Relaxed structures: LiNbO2

In LiNbO2, one Li atom in 8 was replaced by Co, Zn or Ge. All runs used one cell of 32 atoms, in which the atoms and the lattice relaxed.

Co substituting for Li in LiNbO2 (P63/mmc), 1 in 8, spin-polarized, relaxed in r2SCAN:
{"group": "P-3m1", "cell": {"a": 5.821, "c": 10.504}, "sites": [["Co", "1a", 0, 0, 0], ["Li", "1b", 0, 0, 0.5], ["Li", "3e", 0, 0.5, 0], ["Li", "3f", 0, 0.5, 0.5], ["Nb", "2d", "1/3", "2/3", 0.7472], ["Nb", "6i", 0.1669, 0.3337, 0.2512], ["O", "2d", "1/3", "2/3", 0.1246], ["O", "2d", "1/3", "2/3", 0.3775], ["O", "6i", 0.1663, 0.3327, 0.6224], ["O", "6i", 0.17, 0.3401, 0.8739]]}

Co substituting for Li in LiNbO2 (P63/mmc), 1 in 8, spin-polarized, relaxed in PBEsol:
{"group": "P-3m1", "cell": {"a": 5.797, "c": 10.434}, "sites": [["Co", "1a", 0, 0, 0], ["Li", "1b", 0, 0, 0.5], ["Li", "3e", 0, 0.5, 0], ["Li", "3f", 0, 0.5, 0.5], ["Nb", "2d", "1/3", "2/3", 0.7479], ["Nb", "6i", 0.1668, 0.3335, 0.2506], ["O", "2d", "1/3", "2/3", 0.1241], ["O", "2d", "1/3", "2/3", 0.3769], ["O", "6i", 0.1663, 0.3325, 0.6228], ["O", "6i", 0.1697, 0.3394, 0.8749]]}

Co substituting for Li in LiNbO2 (P63/mmc), 1 in 8, spin-polarized, relaxed in r2SCAN+rVV10:
{"group": "P-3m1", "cell": {"a": 5.809, "c": 10.444}, "sites": [["Co", "1a", 0, 0, 0], ["Li", "1b", 0, 0, 0.5], ["Li", "3e", 0, 0.5, 0], ["Li", "3f", 0, 0.5, 0.5], ["Nb", "2d", "1/3", "2/3", 0.7472], ["Nb", "6i", 0.1669, 0.3337, 0.2512], ["O", "2d", "1/3", "2/3", 0.1238], ["O", "2d", "1/3", "2/3", 0.3781], ["O", "6i", 0.1663, 0.3326, 0.6217], ["O", "6i", 0.1703, 0.3406, 0.8747]]}

Zn substituting for Li in LiNbO2 (P63/mmc), 1 in 8, relaxed in r2SCAN:
{"group": "P-3m1", "cell": {"a": 5.807, "c": 10.605}, "sites": [["Li", "1b", 0, 0, 0.5], ["Li", "3e", 0, 0.5, 0], ["Li", "3f", 0, 0.5, 0.5], ["Nb", "2d", "1/3", "2/3", 0.7461], ["Nb", "6i", 0.167, 0.334, 0.2533], ["O", "2d", "1/3", "2/3", 0.1258], ["O", "2d", "1/3", "2/3", 0.3782], ["O", "6i", 0.1655, 0.331, 0.876], ["O", "6i", 0.1669, 0.3338, 0.621], ["Zn", "1a", 0, 0, 0]]}

Zn substituting for Li in LiNbO2 (P63/mmc), 1 in 8, relaxed in PBEsol:
{"group": "P-3m1", "cell": {"a": 5.791, "c": 10.604}, "sites": [["Li", "1b", 0, 0, 0.5], ["Li", "3e", 0, 0.5, 0], ["Li", "3f", 0, 0.5, 0.5], ["Nb", "2d", "1/3", "2/3", 0.7436], ["Nb", "6i", 0.1669, 0.3338, 0.2544], ["O", "2d", "1/3", "2/3", 0.1278], ["O", "2d", "1/3", "2/3", 0.378], ["O", "6i", 0.1665, 0.333, 0.6206], ["O", "6i", 0.1666, 0.3333, 0.8723], ["Zn", "1a", 0, 0, 0]]}

Zn substituting for Li in LiNbO2 (P63/mmc), 1 in 8, relaxed in r2SCAN+rVV10:
{"group": "P-3m1", "cell": {"a": 5.793, "c": 10.553}, "sites": [["Li", "1b", 0, 0, 0.5], ["Li", "3e", 0, 0.5, 0], ["Li", "3f", 0, 0.5, 0.5], ["Nb", "2d", "1/3", "2/3", 0.7463], ["Nb", "6i", 0.167, 0.3341, 0.2533], ["O", "2d", "1/3", "2/3", 0.125], ["O", "2d", "1/3", "2/3", 0.379], ["O", "6i", 0.1657, 0.3313, 0.8768], ["O", "6i", 0.1669, 0.3338, 0.6203], ["Zn", "1a", 0, 0, 0]]}

Ge substituting for Li in LiNbO2 (P63/mmc), 1 in 8, relaxed in r2SCAN:
{"group": "P-3m1", "cell": {"a": 5.829, "c": 10.744}, "sites": [["Ge", "1a", 0, 0, 0], ["Li", "1b", 0, 0, 0.5], ["Li", "3e", 0, 0.5, 0], ["Li", "3f", 0, 0.5, 0.5], ["Nb", "2d", "1/3", "2/3", 0.742], ["Nb", "6i", 0.1679, 0.3358, 0.2564], ["O", "2d", "1/3", "2/3", 0.128], ["O", "2d", "1/3", "2/3", 0.3809], ["O", "6i", 0.1663, 0.3326, 0.6196], ["O", "6i", 0.1712, 0.3424, 0.8703]]}

Ge substituting for Li in LiNbO2 (P63/mmc), 1 in 8, relaxed in PBEsol:
{"group": "P-3m1", "cell": {"a": 5.807, "c": 10.733}, "sites": [["Ge", "1a", 0, 0, 0], ["Li", "1b", 0, 0, 0.5], ["Li", "3e", 0, 0.5, 0], ["Li", "3f", 0, 0.5, 0.5], ["Nb", "2d", "1/3", "2/3", 0.741], ["Nb", "6i", 0.1678, 0.3357, 0.2569], ["O", "2d", "1/3", "2/3", 0.1296], ["O", "2d", "1/3", "2/3", 0.3807], ["O", "6i", 0.166, 0.332, 0.6197], ["O", "6i", 0.1717, 0.3433, 0.8679]]}

Ge substituting for Li in LiNbO2 (P63/mmc), 1 in 8, relaxed in r2SCAN+rVV10:
{"group": "P-3m1", "cell": {"a": 5.817, "c": 10.687}, "sites": [["Ge", "1a", 0, 0, 0], ["Li", "1b", 0, 0, 0.5], ["Li", "3e", 0, 0.5, 0], ["Li", "3f", 0, 0.5, 0.5], ["Nb", "2d", "1/3", "2/3", 0.7418], ["Nb", "6i", 0.1679, 0.3357, 0.2563], ["O", "2d", "1/3", "2/3", 0.1273], ["O", "2d", "1/3", "2/3", 0.3815], ["O", "6i", 0.1662, 0.3325, 0.6189], ["O", "6i", 0.1715, 0.3431, 0.8709]]}
